LaAg2AlPb (I41/amd)

LaAg2AlPb was built from LaAg2Sn2 (I4/mmm) by replacing Sn by Al, then making a 2 + 2 superlattice of Al and Pb (001) planes (on the ordered crystal's own axes), then rearranging the Pb and Al atoms into a pattern of space group I-4m2.

Structure relaxed by r2SCAN in the program VASP. Also run on that structure: N12 (VASP). Relaxed separately: PBEsol (VASP) and the machine-learned potential PET-MAD-S 1.6.

Computing times, on virtual CPUs of a shared AMD EPYC server
Method | k-points | One run
r2SCAN (VASP) | 5×5×5 | 4.5 min on 16 CPUs
PBEsol (VASP) | 5×5×5 | 3.2 min on 8 CPUs
N12 (VASP) | 5×5×5 | 5.8 min on 6 CPUs
PET-MAD-S 1.6 | n/a | under 1 s on 1 CPU
One run is the wall time to compute the 20-atom cell from scratch, at fixed geometry with those k-points, plus any analysis of its bands, orbitals and charges, which differs between methods.

N12 is a nonseparable gradient functional of the Minnesota family, fitted to molecules and solids. The density of states is a broadened average over interpolated bands, and can be 20% or more from the value at the Fermi level itself.

The crystal is tetragonal, I41/amd (No. 141, origin choice 1), with a = 6.533 Å, c = 22.222 Å. Its sites are Ag 16f (0.273, 1/4, 0.1250); Pb 8e (0, 0, 0.1934); Al 8e (0, 0, 0.3150); La 4a (0, 0, 0), 4b (0, 0, 1/2).

At 0 K, PET-MAD-S 1.6 finds no imaginary vibration in a supercell of 80 atoms.

Formation energy (eV/atom): r2SCAN gives −0.378, PBEsol gives −0.331, PET-MAD-S 1.6 gives −0.367
Volume per atom (Å³): r2SCAN gives 23.71, PBEsol gives 22.95, PET-MAD-S 1.6 gives 23.34
Bulk modulus (GPa): PET-MAD-S 1.6 gives 74
Density of states within 0.4 eV of E_F (states/eV per atom): r2SCAN gives 0.37, PBEsol gives 0.40, N12 gives 0.48

It has no band gap in r2SCAN.